Relaxed structures: ZnGa2Se4

In ZnGa2Se4, a fraction x of the Se atoms was replaced by S. Every composition used one cell of 14 atoms with 8 of these sites, and the atoms and the lattice relaxed.

ZnGa2Se4 (Cm), relaxed in rev-vdW-DF2 (VASP):
{"group": "Cm", "cell": {"a": 6.727, "b": 3.891, "c": 12.868, "beta": 100.03}, "sites": [["Ga", "2a", 0.0409, 0.5, 0.6205], ["Ga", "2a", 0.2711, 0.5, 0.313], ["Se", "2a", 0.0712, 0, 0.212], ["Se", "2a", 0.1455, 0.5, 0.9401], ["Se", "2a", 0.4028, 0.5, 0.7054], ["Se", "2a", 0.4765, 0, 0.4305], ["Zn", "2a", 0.0011, 0, 0.0062]]}

ZnGa2S4 (Cm), relaxed in rev-vdW-DF2 (VASP):
{"group": "Cm", "cell": {"a": 6.394, "b": 3.698, "c": 12.15, "beta": 100.07}, "sites": [["Ga", "2a", 0.0403, 0.5, 0.6218], ["Ga", "2a", 0.271, 0.5, 0.3127], ["S", "2a", 0.072, 0, 0.2144], ["S", "2a", 0.1473, 0.5, 0.9419], ["S", "2a", 0.4005, 0.5, 0.702], ["S", "2a", 0.477, 0, 0.4322], ["Zn", "2a", 0.0011, 0, 0.0027]]}
